Relaxed structures from a DFT study of interstitial P in La2O3 (P-3m1)

They can include metastable forms and reference structures, such as a clean host or a free molecule. Learned potentials proposed many of the starting structures, and made any amorphous part.

A periodic cell (La24O36P, charge -3), relaxed in r2SCAN:
61
Lattice="7.8705 0 -6.1266 -3.9353 6.8161 -6.1266 3.9353 6.8161 6.1266" pbc="T T T"
O 5.976 5.619 -8.189
O 4.021 9.124 -8.236
O 2.003 5.706 -8.025
La 3.99 4.493 -7.551
La 6.007 7.928 -7.583
La 2.044 8.02 -7.544
O 2.092 10.22 -6.171
O 2.018 3.415 -6.072
O 5.824 3.435 -6.057
O 0.039 6.841 -6.059
P -3.77 6.888 -6.079
O 4.025 6.853 -6.041
O 6.027 9.723 -6.02
La 3.98 2.291 -4.617
La 2.03 5.701 -4.631
La 5.904 5.719 -4.609
La 0.042 9.064 -4.648
La 4.027 9.12 -4.624
La 7.869 9.107 -4.612
La 7.926 2.345 -4.504
La -1.854 5.655 -4.486
La 5.983 12.533 -4.404
O 7.862 4.621 -4.06
O 2.025 7.953 -3.967
O 0.149 4.557 -3.881
O 3.948 4.598 -3.903
O 5.92 7.927 -3.858
O 3.955 11.382 -3.927
O 5.932 1.202 -3.79
O -1.856 7.987 -3.83
O 7.948 11.337 -3.803
O 9.938 5.706 -2.722
O 1.964 12.496 -2.285
O -0.071 2.297 -2.232
O 5.931 5.691 -2.151
O 0.102 9.131 -2.214
O 7.882 9.092 -2.177
O 3.927 9.165 -2.172
O 4.043 2.352 -2.116
O 2.01 5.721 -2.087
La -0.132 11.411 -1.654
La 2.047 1.222 -1.599
La 7.931 4.596 -1.551
La 9.773 7.801 -1.603
La 0.045 4.476 -1.465
La 4.006 4.578 -1.483
La 2.01 8.02 -1.52
La 5.893 8.007 -1.462
La 3.88 11.414 -1.485
O 9.548 5.506 -0.406
O 1.973 3.393 -0.077
O 0.011 6.891 -0.026
O 3.99 6.901 -0.041
O 2.14 10.296 0.031
O 7.523 7.184 0.079
La 2.002 5.734 1.242
La 5.971 5.734 1.47
La 3.95 9.122 1.498
O 4.003 4.521 1.933
O 1.983 7.998 2.027
O 5.903 8.017 2.2

A periodic cell (La24O36P, charge -1), relaxed in r2SCAN:
61
Lattice="7.8705 0 -6.1266 -3.9353 6.8161 -6.1266 3.9353 6.8161 6.1266" pbc="T T T"
O 5.978 5.64 -8.153
O 3.957 9.203 -8.21
O 1.972 5.686 -8.017
La 5.93 7.979 -7.587
La 3.978 4.499 -7.525
La 2.017 8.026 -7.529
O 5.887 3.332 -6.133
O 2.034 3.353 -6.081
O -0.039 6.858 -6.084
O 4.003 6.899 -6.074
O 5.914 10.024 -6.069
O 2.003 10.235 -6.128
P -3.854 6.849 -6.002
La -0.019 9.055 -4.656
La 4.001 2.276 -4.638
La 2.025 5.695 -4.635
La 5.908 5.755 -4.641
La 3.968 9.099 -4.609
La 7.856 9.125 -4.641
La 7.856 2.402 -4.457
La -1.858 5.615 -4.422
La 5.88 12.461 -4.296
O 7.828 4.648 -4.054
O 3.964 4.568 -3.981
O 1.976 7.945 -3.971
O 0.135 4.529 -3.928
O -1.967 7.957 -3.893
O 5.916 7.967 -3.904
O 3.92 11.333 -3.878
O 5.902 1.145 -3.797
O 7.904 11.341 -3.784
O 9.792 5.658 -2.567
O 0.038 2.288 -2.3
O 1.984 12.507 -2.292
O 4.013 2.342 -2.162
O 5.941 5.671 -2.194
O 0.028 9.087 -2.219
O 7.871 9.09 -2.171
O 2.009 5.699 -2.132
O 3.929 9.109 -2.132
La 9.84 7.979 -1.654
La -0.001 11.354 -1.667
La 2.067 1.179 -1.617
La 0.08 4.468 -1.473
La 4.003 4.574 -1.512
La 7.968 4.684 -1.502
La 1.976 7.983 -1.52
La 5.919 7.955 -1.483
La 3.851 11.368 -1.437
O 10.471 6.056 -0.328
O 1.954 3.395 -0.057
O 4.008 6.841 -0.02
O 7.688 6.82 -0.035
O 0.002 6.942 -0.003
O 2.016 10.291 -0.029
La 1.977 5.727 1.339
La 5.929 5.677 1.447
La 4.007 9.082 1.447
O 3.95 4.516 2.035
O 1.993 8.022 2.049
O 5.978 7.972 2.139

A periodic cell (La24O36P, charge +1), relaxed in r2SCAN:
61
Lattice="7.8705 0 -6.1266 -3.9353 6.8161 -6.1266 3.9353 6.8161 6.1266" pbc="T T T"
O 5.995 5.624 -8.304
O 1.989 5.685 -8.268
O 3.941 9.272 -8.144
La 3.96 4.534 -7.599
La 5.848 7.911 -7.63
La 2.02 7.968 -7.63
O 0.23 6.887 -6.215
O 4.017 6.898 -6.154
O 7.779 6.992 -6.158
O 5.978 3.477 -6.082
O 6.013 10.202 -6.12
O 1.836 10.193 -6.025
O 7.744 13.065 -5.963
P -3.098 7.536 -5.743
La 4.03 2.326 -4.784
La -0.027 9.078 -4.792
La 1.976 5.706 -4.675
La -1.911 5.336 -4.57
La 5.877 5.852 -4.598
La 7.846 9.047 -4.576
La 3.891 9.106 -4.617
La 5.893 12.449 -4.515
La 7.585 2.733 -4.358
O -2.613 7.71 -4.155
O 3.971 4.606 -4.059
O 5.932 1.149 -3.973
O 0.101 4.459 -4
O 1.954 7.975 -3.995
O 3.913 11.335 -3.955
O 7.893 4.917 -3.856
O 5.85 8.037 -3.853
O 7.894 11.261 -3.804
O -0.166 8.967 -2.405
O 0.14 2.215 -2.323
O 4.1 2.391 -2.337
O 1.971 12.504 -2.251
O 1.95 5.709 -2.226
O 9.974 5.723 -2.182
O 5.909 5.747 -2.074
O 3.874 9.105 -2.117
O 7.936 9.039 -2.019
La 2.239 1.177 -1.89
La 3.941 4.613 -1.564
La 1.875 7.951 -1.586
La 0.005 11.221 -1.6
La 0.092 4.461 -1.53
La 5.883 8.019 -1.453
La 9.938 7.966 -1.516
La 3.949 11.374 -1.519
La 7.976 4.75 -1.417
O 5.913 10.273 -0.086
O 2.079 3.596 -0.034
O 3.868 6.807 0.008
O 8.06 6.759 -0.015
O 1.894 10.187 -0.002
La 5.877 5.582 1.439
La 3.966 9.015 1.408
La 2.064 5.75 1.485
O 6.02 7.927 1.869
O 3.948 4.491 2.135
O 1.995 8.006 2.193

A periodic cell (La24O36P, charge +3), relaxed in r2SCAN:
61
Lattice="7.8705 0 -6.1266 -3.9353 6.8161 -6.1266 3.9353 6.8161 6.1266" pbc="T T T"
O 4.404 5.049 -9.917
P 4.712 6.406 -9.108
O 2.019 5.506 -8.36
O 4.064 9.234 -8.176
O 5.717 5.844 -7.989
La 2.101 7.859 -7.684
La 6.004 8.251 -7.197
La 3.76 4.405 -7.15
O 5.954 3.388 -6.133
O 0.132 6.852 -6.119
O 6.212 10.407 -6.056
O 3.724 6.855 -5.967
O 1.851 10.177 -6.045
La -1.714 5.549 -5.436
La -0.004 9.092 -4.685
La 5.909 12.529 -4.695
La 7.851 2.344 -4.608
La 5.871 5.728 -4.606
La 3.788 9.033 -4.621
La 3.956 2.182 -4.55
La 1.892 5.729 -4.514
La 7.949 9.213 -4.479
O 3.903 4.507 -4.068
O 5.918 8.032 -4.078
O 3.947 11.343 -4.078
O 5.932 1.135 -3.975
O -0.17 4.611 -3.989
O 7.822 4.598 -4.013
O 1.876 7.95 -3.852
O -2.178 7.349 -3.827
O 9.785 5.708 -2.261
O -0.157 9.091 -2.27
O 3.975 2.246 -2.183
O -0.01 2.341 -2.24
O 5.84 5.694 -2.202
O 3.899 9.026 -2.242
O 1.911 5.594 -2.065
O 7.824 9.207 -2.119
O 2.023 12.476 -2.059
La 4.034 11.265 -1.725
La -0.073 11.405 -1.667
La 1.929 1.212 -1.615
La -0.103 4.533 -1.569
La 7.845 4.653 -1.554
La 3.933 4.503 -1.543
La 1.886 7.951 -1.479
La 5.84 7.952 -1.543
La 9.856 7.964 -1.502
O 5.785 10.17 -0.054
O 7.924 6.801 0.014
O 3.942 6.855 -0.016
O 0.006 6.992 0.012
O 1.901 10.112 -0.007
O 1.906 3.161 0.105
La 1.928 5.736 1.454
La 5.877 5.668 1.468
La 3.918 9.078 1.472
O 3.898 4.577 2.08
O 5.887 7.931 2.142
O 1.943 7.978 2.191
O 3.875 6.847 5.973

A periodic cell (La24O36P, charge +5), relaxed in r2SCAN:
61
Lattice="7.8705 0 -6.1266 -3.9353 6.8161 -6.1266 3.9353 6.8161 6.1266" pbc="T T T"
O 5.89 5.627 -8.252
O 1.876 5.654 -8.269
O 3.939 9.057 -7.82
La 3.838 4.657 -7.7
La 1.91 7.885 -7.44
La 5.964 7.88 -7.443
O 6.606 2.964 -6.266
O -0.088 6.769 -6.183
O 3.939 6.648 -6.106
O 6.015 10.283 -6.108
La 2.114 5.568 -4.65
La 3.929 9.055 -4.669
La 7.859 9.233 -4.658
La 3.896 2.162 -4.588
La -1.875 5.641 -4.582
La 5.99 5.731 -4.552
La 0.013 8.937 -4.546
La 5.785 12.504 -4.549
O 4.121 4.412 -4.052
O 5.94 7.958 -4.054
La 7.871 2.237 -3.959
O 0.052 4.554 -3.952
O 1.969 7.865 -4.042
O 3.881 11.342 -4.048
O 7.857 11.543 -4.049
O 5.877 1.124 -3.785
O 7.891 4.524 -3.797
O -1.969 7.883 -3.778
O 3.931 9.052 -2.263
O 2.144 5.634 -2.2
O 7.781 9.223 -2.211
O 1.867 12.311 -2.211
O 0.006 2.219 -2.139
O 3.931 2.26 -2.133
O 9.851 5.647 -2.145
O 5.946 5.724 -2.146
O 0.035 8.985 -2.136
La 2.262 0.837 -1.661
La 0.081 4.879 -1.653
La 9.458 7.805 -1.668
La 4.103 4.519 -1.575
La -0.085 11.186 -1.581
La 2.047 7.923 -1.526
La 5.851 7.992 -1.53
La 3.895 11.246 -1.529
La 7.868 4.585 -1.319
P -0.001 2.219 -0.613
O -0.012 0.756 -0.128
O 1.271 2.942 -0.127
O 0.049 6.712 -0.069
O 7.904 6.862 -0.069
O 5.781 3.435 0.015
O 3.914 6.869 0.036
O 5.831 10.137 0.033
O 2.052 10.175 0.049
La 3.933 9.055 1.429
La 5.756 5.557 1.473
La 1.919 5.731 1.536
O 3.751 4.398 2.067
O 1.894 7.941 2.158
O 5.928 7.854 2.161

A periodic cell (La24O36P, charge -2, atomic moments summing to 0.6 μB), relaxed in r2SCAN:
61
Lattice="7.8705 0 -6.1266 -3.9353 6.8161 -6.1266 3.9353 6.8161 6.1266" pbc="T T T"
O 5.964 5.648 -8.173
O 3.967 9.209 -8.203
O 1.986 5.698 -7.989
La 5.945 7.974 -7.559
La 3.99 4.487 -7.532
La 2.012 8.046 -7.53
O 2.028 3.354 -6.084
O 5.845 3.366 -6.124
P -3.862 6.854 -6.083
O 2.01 10.229 -6.119
O 0.014 6.891 -6.044
O 3.999 6.888 -6.045
O 5.924 9.957 -6.044
La 3.983 2.264 -4.624
La 2.018 5.715 -4.645
La 5.915 5.713 -4.63
La -0.008 9.061 -4.632
La 3.993 9.091 -4.608
La 7.858 9.126 -4.633
La 7.896 2.345 -4.489
La -1.89 5.688 -4.478
La 5.925 12.484 -4.302
O 7.837 4.605 -4.06
O 3.952 4.563 -3.968
O 1.991 7.957 -3.952
O 0.11 4.565 -3.948
O 5.93 7.935 -3.901
O 3.944 11.337 -3.895
O 5.896 1.163 -3.782
O -1.928 7.986 -3.791
O 7.916 11.326 -3.784
O 9.797 5.658 -2.636
O 0.008 2.33 -2.297
O 2.014 12.495 -2.279
O 3.999 2.34 -2.158
O 5.964 5.643 -2.189
O 0.057 9.097 -2.187
O 7.868 9.082 -2.179
O 2.003 5.702 -2.139
O 3.94 9.119 -2.142
La 9.84 7.938 -1.662
La -0.021 11.382 -1.663
La 2.029 1.181 -1.583
La 0.055 4.501 -1.494
La 3.999 4.571 -1.511
La 8.011 4.679 -1.5
La 5.918 7.944 -1.479
La 1.99 7.992 -1.509
La 3.87 11.368 -1.444
O 10.283 5.955 -0.346
O 1.972 3.419 -0.054
O 4.002 6.835 -0.058
O 0.011 6.895 -0.016
O 7.615 6.872 -0.022
O 2.05 10.281 -0.033
La 1.976 5.708 1.296
La 5.947 5.686 1.461
La 3.996 9.116 1.455
O 3.969 4.526 2.027
O 1.997 8.016 2.02
O 5.94 7.979 2.145

A periodic cell (La24O36P, atomic moments summing to 0.6 μB), relaxed in r2SCAN:
61
Lattice="7.8705 0 -6.1266 -3.9353 6.8161 -6.1266 3.9353 6.8161 6.1266" pbc="T T T"
O 5.989 5.623 -8.155
O 3.962 9.202 -8.214
O 1.924 5.67 -8.077
La 3.95 4.536 -7.557
La 2.038 8.004 -7.566
La 5.915 7.956 -7.595
O 5.913 3.337 -6.135
O 2.043 3.366 -6.093
O -0.032 6.839 -6.092
O 3.976 6.872 -6.114
O 5.895 10.112 -6.076
P -3.748 6.91 -6.001
La 4.031 2.272 -4.668
La -0.03 9.031 -4.658
La 7.842 9.152 -4.653
La 2.029 5.67 -4.624
La 5.916 5.767 -4.637
La 3.929 9.092 -4.603
La 7.866 2.452 -4.448
La -1.816 5.581 -4.411
La 5.784 12.413 -4.323
O 3.985 4.561 -3.991
O 7.847 4.674 -4.017
O 1.968 7.929 -3.969
O 5.965 1.1 -3.87
O 0.145 4.494 -3.914
O -2.004 7.923 -3.91
O 5.898 7.988 -3.925
O 3.848 11.314 -3.858
O 7.876 11.412 -3.842
O 9.816 5.686 -2.48
O 0.055 2.245 -2.283
O 1.923 12.529 -2.258
O 4.048 2.321 -2.204
O 5.932 5.7 -2.187
O 0.001 9.054 -2.22
O 7.86 9.125 -2.192
O 2.017 5.68 -2.129
O 3.912 9.098 -2.113
La 9.816 8.023 -1.655
La -0.01 11.297 -1.657
La 2.122 1.205 -1.637
La 0.098 4.453 -1.457
La 4.014 4.565 -1.519
La 7.947 4.684 -1.487
La 1.958 7.95 -1.518
La 5.912 7.977 -1.496
La 3.813 11.363 -1.417
O 10.631 6.168 -0.282
O 1.973 3.386 -0.054
O 5.916 3.413 -0.006
O 3.998 6.829 0.017
O 7.751 6.804 -0.027
O 0.004 6.934 0.005
O 1.972 10.288 -0.027
La 1.99 5.749 1.394
La 5.883 5.674 1.465
La 4.025 9.06 1.46
O 3.929 4.488 2.065
O 1.978 8.045 2.065
O 6.007 7.97 2.128

A periodic cell (La24O36P, charge +2, atomic moments summing to 0.6 μB), relaxed in r2SCAN:
61
Lattice="7.8705 0 -6.1266 -3.9353 6.8161 -6.1266 3.9353 6.8161 6.1266" pbc="T T T"
O 5.984 5.632 -8.314
O 1.96 5.734 -8.258
O 3.996 9.269 -8.236
La 2.058 8.011 -7.656
La 3.929 4.57 -7.584
La 5.872 7.913 -7.572
O 1.97 3.492 -6.21
O 0.054 6.896 -6.227
O 4.002 6.911 -6.156
O 7.774 7.006 -6.148
O 1.887 10.165 -6.056
O 6.011 10.161 -6.139
O 6.011 3.554 -6.025
O 7.844 12.963 -5.966
La 4.085 2.343 -4.783
La -0.025 9.051 -4.813
La 1.974 5.689 -4.662
La 5.865 5.858 -4.566
La 3.88 9.102 -4.585
La 7.825 9.061 -4.57
La -1.901 5.251 -4.519
La 5.88 12.473 -4.501
La 7.685 2.82 -4.405
O -2.536 7.651 -4.372
O 6.024 1.184 -4.014
O 0.118 4.43 -3.974
O 3.958 4.621 -4.027
O 1.939 7.95 -4.004
O 3.923 11.348 -3.957
O 7.88 4.962 -3.797
O 5.848 8.044 -3.826
O 7.859 11.275 -3.786
O -0.181 8.933 -2.448
O 0.145 2.186 -2.294
O 4.113 2.395 -2.338
O 1.942 12.503 -2.271
O 1.956 5.695 -2.195
O 10.001 5.721 -2.177
O 3.86 9.107 -2.103
O 5.896 5.747 -2.018
O 7.929 9.07 -1.996
La 2.255 1.158 -1.916
La 0.01 11.179 -1.65
La 3.952 4.622 -1.555
La 1.873 7.941 -1.582
La 9.895 7.965 -1.559
La 0.086 4.456 -1.516
La 3.931 11.387 -1.512
La 7.989 4.739 -1.39
La 5.878 8.035 -1.435
O 3.868 6.817 0.032
O 8.114 6.767 -0.016
O 1.877 10.192 0
O 1.919 3.561 0.082
P 0.708 0.688 0.323
La 5.88 5.58 1.421
La 3.984 8.992 1.42
La 2.065 5.763 1.49
O 6.059 7.93 1.859
O 3.953 4.474 2.085
O 1.982 8.024 2.193

A periodic cell (La24O36P, charge +4, atomic moments summing to 0.7 μB), relaxed in r2SCAN:
61
Lattice="7.8705 0 -6.1266 -3.9353 6.8161 -6.1266 3.9353 6.8161 6.1266" pbc="T T T"
O 4.402 5.04 -9.957
P 4.772 6.3 -9.151
O 2.169 5.545 -8.374
O 4.071 9.146 -8.221
O 5.612 5.852 -7.938
La 2.064 7.892 -7.648
La 6.013 8.266 -7.163
La 3.757 4.365 -7.032
O 5.973 3.394 -6.121
O 0.149 6.848 -6.133
O 7.856 6.967 -6.117
O 1.874 10.152 -6.061
O 6.208 10.399 -6.073
O 3.722 6.879 -5.948
La -1.699 5.537 -5.529
La 5.901 12.539 -4.756
La 0.008 9.117 -4.695
La 7.835 2.36 -4.647
La 5.872 5.731 -4.58
La 3.792 9.032 -4.602
La 3.969 2.159 -4.523
La 1.874 5.747 -4.498
La 7.935 9.206 -4.463
O 3.883 4.497 -4.09
O 5.92 8.029 -4.053
O 3.976 11.363 -4.082
O 5.965 1.116 -3.953
O 7.824 4.588 -3.987
O -0.215 4.652 -3.974
O -2.259 7.321 -3.819
O 1.868 7.965 -3.843
O 9.783 5.703 -2.253
O -0.172 9.089 -2.291
O 3.961 2.246 -2.176
O -0.016 2.354 -2.246
O 5.85 5.688 -2.186
O 3.891 9.058 -2.23
O 1.908 5.601 -2.071
O 7.817 9.216 -2.097
O 2.053 12.463 -2.068
La 4.11 11.299 -1.766
La -0.07 11.398 -1.682
La 1.905 1.216 -1.609
La -0.097 4.536 -1.561
La 7.847 4.614 -1.561
La 3.929 4.516 -1.532
La 5.825 7.95 -1.525
La 1.887 7.961 -1.468
La 9.849 7.97 -1.523
O 7.94 6.798 0.021
O 3.934 6.876 -0.028
O 1.887 10.117 0.006
O 5.733 10.2 -0.048
O 1.901 3.178 0.094
La 5.895 5.683 1.448
La 1.93 5.737 1.453
La 3.907 9.093 1.468
O 3.92 4.583 2.067
O 5.881 7.938 2.145
O 1.929 7.979 2.191
O 3.887 6.824 5.952

A periodic cell (La24O36P, charge -3), relaxed in r2SCAN:
61
Lattice="7.8705 0 -6.1266 -3.9353 6.8161 -6.1266 3.9353 6.8161 6.1266" pbc="T T T"
O 1.982 5.787 -8.289
O 5.97 5.791 -8.18
O 4.115 9.26 -8.147
La 3.929 4.599 -7.654
La 2.078 8.077 -7.573
La 6.052 8.063 -7.588
O 5.892 3.431 -6.302
O 6.198 10.782 -6.29
O 2.008 3.553 -6.211
O 3.797 6.753 -6.199
O 0.073 6.967 -6.159
O 2.091 9.923 -5.909
O 6.056 8.214 -5.131
La 5.879 5.883 -4.847
La 7.993 9.398 -4.799
La 4.148 2.295 -4.695
La 2.095 5.712 -4.673
La 0.089 9.133 -4.689
La 5.969 12.656 -4.572
La 8.006 2.519 -4.485
La -1.836 5.822 -4.538
La 3.943 9.025 -4.506
O 4.081 4.516 -4.125
O 4.012 11.374 -4.056
O 0.102 4.644 -4.01
O 1.947 7.929 -3.906
O -1.864 8.109 -3.862
O 7.986 11.509 -3.853
O 6.06 1.334 -3.802
O 7.717 4.83 -3.823
O 4.763 6.89 -3.078
O 0.109 2.37 -2.432
O 9.949 5.854 -2.416
O 7.671 9.114 -2.389
O 2.111 12.659 -2.354
O 2.067 5.632 -2.27
O 4.057 2.471 -2.182
O 0.124 9.168 -2.138
O 3.945 9.296 -2.083
La 2.1 1.297 -1.746
La 4.127 4.804 -1.732
La 9.834 8.142 -1.71
La 0.106 11.492 -1.683
La 2.054 7.912 -1.559
La 0.089 4.579 -1.548
La 3.968 11.526 -1.534
La 8.181 4.709 -1.421
La 5.855 8.029 -1.386
O 6.149 5.702 -1.043
O 0.294 6.7 -0.212
P 0.116 0.227 -0.058
O 3.781 6.975 -0.024
O 8.348 7.079 0.001
O 2.03 10.5 0.025
O 1.824 3.58 0.062
La 5.997 5.658 1.367
La 1.988 5.798 1.378
La 3.983 9.213 1.368
O 6.018 8.016 1.87
O 4.016 4.607 1.988
O 1.971 8.153 1.982

A periodic cell (La24O36P, charge +5), relaxed in HSE06:
61
Lattice="7.8705 0 -6.1266 -3.9353 6.8161 -6.1266 3.9353 6.8161 6.1266" pbc="T T T"
O 1.868 5.649 -8.271
O 5.895 5.632 -8.253
O 3.935 9.055 -7.845
La 3.834 4.661 -7.707
La 1.906 7.889 -7.458
La 5.96 7.882 -7.459
O 6.609 2.968 -6.275
O -0.097 6.778 -6.193
O 3.931 6.64 -6.111
O 6.022 10.277 -6.111
La 3.931 9.057 -4.66
La 3.887 2.159 -4.571
La -1.871 5.64 -4.567
La 2.124 5.56 -4.642
La 7.858 9.244 -4.649
La 5.995 5.738 -4.543
La 0.022 8.925 -4.543
La 5.778 12.499 -4.541
La 7.87 2.237 -3.973
O 4.13 4.415 -4.045
O 1.979 7.863 -4.038
O 5.939 7.963 -4.044
O 3.875 11.341 -4.041
O 7.856 11.548 -4.04
O 0.052 4.561 -3.949
O 5.875 1.121 -3.789
O 7.895 4.524 -3.795
O -1.972 7.884 -3.784
O 3.93 9.053 -2.258
O 0.003 2.227 -2.157
O 2.154 5.636 -2.203
O 7.778 9.223 -2.21
O 1.864 12.301 -2.211
O 3.927 2.254 -2.135
O 9.846 5.649 -2.14
O 5.949 5.734 -2.148
O 0.046 8.975 -2.144
La 2.253 0.829 -1.657
La 0.091 4.884 -1.651
La 9.458 7.812 -1.659
La 4.114 4.52 -1.58
La -0.088 11.173 -1.583
La 2.057 7.914 -1.527
La 5.851 8.004 -1.525
La 3.886 11.243 -1.526
La 7.87 4.579 -1.334
P -0.001 2.226 -0.629
O -0.013 0.766 -0.144
O 1.268 2.948 -0.144
O 0.047 6.7 -0.073
O 7.918 6.865 -0.072
O 5.777 3.443 0.015
O 3.914 6.878 0.047
O 5.828 10.132 0.044
O 2.058 10.168 0.054
La 3.935 9.056 1.426
La 5.744 5.551 1.479
La 1.92 5.735 1.556
O 3.748 4.388 2.078
O 5.928 7.847 2.168
O 1.889 7.942 2.166

A periodic cell (La24O36P, charge +4, net moment 1 μB), relaxed in HSE06:
61
Lattice="7.8705 0 -6.1266 -3.9353 6.8161 -6.1266 3.9353 6.8161 6.1266" pbc="T T T"
O 4.398 5.042 -9.963
P 4.774 6.299 -9.155
O 2.163 5.55 -8.381
O 4.065 9.143 -8.221
O 5.609 5.853 -7.939
La 2.058 7.894 -7.643
La 6.019 8.277 -7.173
La 3.745 4.358 -7.045
O 5.971 3.394 -6.128
O 0.143 6.845 -6.122
O 7.856 6.968 -6.129
O 1.866 10.153 -6.052
O 6.219 10.392 -6.073
O 3.717 6.881 -5.959
La -1.696 5.533 -5.515
La 5.893 12.542 -4.758
La 0.015 9.133 -4.689
La 7.828 2.369 -4.644
La 5.872 5.729 -4.581
La 3.79 9.026 -4.597
La 3.973 2.153 -4.511
La 1.874 5.75 -4.498
La 7.939 9.187 -4.463
O 3.885 4.495 -4.099
O 5.92 8.023 -4.055
O 3.977 11.361 -4.08
O -0.203 4.644 -3.975
O 7.822 4.59 -3.984
O 5.968 1.116 -3.944
O -2.261 7.321 -3.824
O 1.868 7.968 -3.845
O -0.171 9.101 -2.29
O 3.963 2.253 -2.173
O -0.013 2.353 -2.247
O 5.846 5.684 -2.192
O 9.777 5.7 -2.248
O 3.895 9.058 -2.235
O 1.906 5.604 -2.079
O 7.818 9.208 -2.105
O 2.058 12.466 -2.052
La 4.115 11.296 -1.772
La -0.07 11.406 -1.677
La 1.907 1.22 -1.607
La -0.096 4.537 -1.574
La 7.839 4.61 -1.567
La 3.923 4.521 -1.545
La 5.824 7.945 -1.533
La 1.888 7.968 -1.477
La 9.852 7.965 -1.525
O 5.74 10.199 -0.059
O 7.944 6.795 0.026
O 3.932 6.879 -0.027
O 1.891 10.119 0.012
O 1.898 3.17 0.101
La 1.93 5.739 1.468
La 5.896 5.683 1.466
La 3.912 9.09 1.473
O 3.919 4.591 2.078
O 5.885 7.936 2.152
O 1.933 7.975 2.194
O 3.888 6.824 5.958

A periodic cell (La24O36P, charge +3), relaxed in HSE06:
61
Lattice="7.8705 0 -6.1266 -3.9353 6.8161 -6.1266 3.9353 6.8161 6.1266" pbc="T T T"
O 4.398 5.058 -9.92
P 4.702 6.41 -9.1
O 2.01 5.518 -8.368
O 4.057 9.237 -8.182
O 5.714 5.845 -7.987
La 2.104 7.861 -7.69
La 3.751 4.396 -7.17
La 6.007 8.259 -7.213
O 5.954 3.389 -6.141
O 0.123 6.848 -6.103
O 6.227 10.396 -6.059
O 3.712 6.862 -5.974
O 1.842 10.179 -6.03
La -1.711 5.543 -5.418
La 0.009 9.104 -4.686
La 5.906 12.536 -4.694
La 7.856 2.345 -4.613
La 5.867 5.72 -4.609
La 3.788 9.03 -4.613
La 3.955 2.181 -4.54
La 1.891 5.734 -4.521
La 7.947 9.193 -4.495
O 3.9 4.508 -4.069
O 5.914 8.017 -4.076
O 3.946 11.345 -4.073
O 5.937 1.142 -3.97
O -0.145 4.593 -3.996
O 7.822 4.597 -4.007
O 1.881 7.955 -3.851
O -2.191 7.346 -3.831
O 9.78 5.711 -2.254
O -0.15 9.101 -2.271
O -0.008 2.342 -2.24
O 3.971 2.255 -2.18
O 5.84 5.691 -2.21
O 3.9 9.026 -2.245
O 1.909 5.596 -2.08
O 7.82 9.196 -2.139
O 2.026 12.475 -2.046
La 4.036 11.264 -1.728
La -0.075 11.41 -1.653
La 1.929 1.211 -1.6
La -0.108 4.537 -1.583
La 3.934 4.509 -1.551
La 7.837 4.654 -1.558
La 5.841 7.948 -1.549
La 1.888 7.952 -1.481
La 9.857 7.969 -1.505
O 5.796 10.166 -0.073
O 7.931 6.8 0.017
O 3.941 6.863 -0.014
O 0.011 7.008 0.01
O 1.908 10.112 0.002
O 1.912 3.146 0.117
La 1.932 5.736 1.472
La 5.878 5.67 1.476
La 3.92 9.068 1.477
O 3.903 4.583 2.095
O 5.889 7.927 2.153
O 1.943 7.971 2.196
O 3.862 6.842 5.97

A periodic cell (La24O36P, charge +2, net moment 1 μB), relaxed in HSE06:
61
Lattice="7.8705 0 -6.1266 -3.9353 6.8161 -6.1266 3.9353 6.8161 6.1266" pbc="T T T"
O 5.982 5.636 -8.311
O 1.961 5.732 -8.262
O 3.991 9.263 -8.239
La 2.061 8.008 -7.663
La 3.928 4.57 -7.594
La 5.874 7.918 -7.556
O 1.972 3.493 -6.213
O 0.061 6.902 -6.217
O 4.008 6.914 -6.158
O 7.773 7.017 -6.15
O 6.013 10.159 -6.143
O 6.01 3.547 -6.016
O 1.883 10.166 -6.044
O 7.839 12.934 -5.963
La 4.081 2.344 -4.768
La -0.007 9.056 -4.803
La 1.973 5.688 -4.652
La 5.866 5.864 -4.563
La 3.881 9.103 -4.581
La 7.828 9.06 -4.578
La -1.9 5.252 -4.515
La 5.878 12.474 -4.498
La 7.684 2.814 -4.406
O -2.551 7.639 -4.394
O 6.015 1.189 -4.008
O 0.116 4.427 -3.97
O 3.962 4.625 -4.019
O 1.947 7.947 -3.996
O 3.926 11.347 -3.954
O 7.876 4.954 -3.802
O 5.849 8.047 -3.836
O 7.86 11.266 -3.79
O -0.176 8.938 -2.443
O 0.144 2.183 -2.286
O 4.114 2.397 -2.329
O 1.952 12.509 -2.269
O 1.958 5.694 -2.194
O 9.998 5.718 -2.182
O 3.86 9.109 -2.11
O 5.893 5.757 -2.026
O 7.926 9.072 -2.01
La 2.264 1.165 -1.919
La 0.011 11.177 -1.657
La 3.955 4.628 -1.558
La 1.872 7.944 -1.584
La 9.885 7.966 -1.573
La 0.08 4.458 -1.525
La 5.877 8.044 -1.452
La 3.934 11.389 -1.52
La 7.987 4.738 -1.406
O 3.863 6.823 0.036
O 8.122 6.757 -0.02
O 1.88 10.202 0.007
O 1.909 3.565 0.085
P 0.685 0.67 0.311
La 5.886 5.589 1.435
La 3.987 8.989 1.436
La 2.068 5.754 1.493
O 6.061 7.934 1.872
O 3.961 4.479 2.087
O 1.98 8.016 2.19
